Relaxed structures: GeSi7

In GeSi7, every Ge atom was replaced by C or Sn. Each began in the structure of GeSi7, and the atoms and the lattice relaxed within its symmetry.

CSi7 (R3), relaxed in PBEsol (VASP):
{"group": "R3", "cell": {"a": 8.753, "c": 5.628}, "sites": [["C", "3a", 0, 0, 0.3105], ["Si", "3a", 0, 0, 0.6488], ["Si", "9b", 0.0426, 0.2716, 0.7539], ["Si", "9b", 0.1144, 0.6763, 0.9263]]}

SnSi7 (R3), relaxed in PBEsol (VASP):
{"group": "R3", "cell": {"a": 9.643, "c": 5.747}, "sites": [["Si", "3a", 0, 0, 0.7503], ["Si", "9b", 0.0225, 0.2601, 0.7637], ["Si", "9b", 0.0928, 0.7119, 0.8918], ["Sn", "3a", 0, 0, 0.2832]]}

SnSi7 (R3), held on the lattice of GeSi7, relaxed in PBEsol (VASP):
{"group": "R3", "cell": {"a": 9.395, "c": 5.745}, "sites": [["Si", "3a", 0, 0, 0.7567], ["Si", "9b", 0.0155, 0.2577, 0.7614], ["Si", "9b", 0.092, 0.713, 0.8891], ["Sn", "3a", 0, 0, 0.2916]]}
